Crystal record: C16H11ISe (P1)

This crystal was modelled from C16H11ClO (P1) by replacing Cl by I, then replacing O by Se.

HSE06+D3: hybrid DFT (VASP), gave the structure
r2SCAN+D3(BJ): meta-GGA DFT (our DFT code), relaxed for itself

Computing times, on virtual CPUs of a shared AMD EPYC server
Method | k-points | One run
HSE06+D3 (VASP) | 3×2×1 | not given
r2SCAN+D3(BJ) (our DFT code) | 5×3×2 | 2.3 min on 1 CPU
r2SCAN-L (VASP) | 5×3×2 | not given
r2SCAN+D4 (our DFT code) | 5×3×2 | 62 s on 1 CPU
DD-r2SCANH (VASP) | 3×2×1 | not given
One run is the wall time to compute the 29-atom cell from scratch, at fixed geometry with those k-points, plus any analysis of its bands, orbitals and charges, which differs between methods. One run of DD-r2SCANH (VASP) leaves out the run for its permittivity. Semilocal runs correct the energies, forces and stresses of HSE06+D3 (VASP) for a coarse k-mesh, and a single run's time leaves them out.

An atom moved by 0.8 Å as the cell relaxed, so its bonds may not be those that it was built with. The cell's proportions changed by 38% as it relaxed. Spin-orbit coupling is left out of the properties listed below, though the crystal holds I. The formation energy's elemental references include diamond-cubic C and the I2 molecule. HSE06+D3 (VASP): In tests on layered crystals, this functional mostly had a layer's own lattice within 1%, but put the layers 2 to 3% too far apart. The HSE06+D3 k-mesh is coarse, which can put its gap about 0.1 eV off.

The crystal is triclinic (P1). Its primitive cell in extended XYZ format, in Å:
29
Lattice="4.12 -0.3422 0.0731 -2.2319 7.7431 0.0444 -1.0048 -0.5798 11.2823" pbc="T T T"
H 1.473 0.904 11.315
H 0.961 1.758 0.881
H -0.709 0.505 9.33
H 2.559 1.486 7.494
H -1.186 4.253 7.299
H 0.027 5.433 9.14
H -0.812 4.813 2.369
H 0.196 4.108 4.313
H 0.877 2.39 5.919
H 0.921 6.789 3.572
H 2.455 0.729 1.969
C 1.724 2.244 0.263
C 0.128 2.231 10.299
C -0.549 1.576 9.285
C -1.02 2.325 8.217
C -0.808 3.704 8.153
C -0.135 4.362 9.165
C 0.331 3.615 10.247
C 2.043 4.629 0.153
C 2.308 3.442 0.962
C -1.143 3.822 2.064
C -0.789 2.748 2.964
C -0.067 3.072 4.125
C 0.323 2.106 5.035
C -0.007 0.777 4.795
C 3.405 0.079 3.728
C 3.016 1.054 2.831
Se -1.639 6.664 0.452
I -1.684 7.029 6.18

Method | Band gap (eV) | Formation energy (eV/atom) | Volume per atom (Å³)
HSE06+D3 | 1.90 | n/a | 12.14
r2SCAN+D3(BJ) | 1.18 | 0.011 | 11.59

In HSE06+D3 the gap is nearly direct. The hybrid DD-r2SCANH in the program VASP disagrees on the band gap, giving 2.76 eV. The machine-learned potential MACE-MPA-0+D3(BJ) has no result, as it relaxes the crystal to another structure.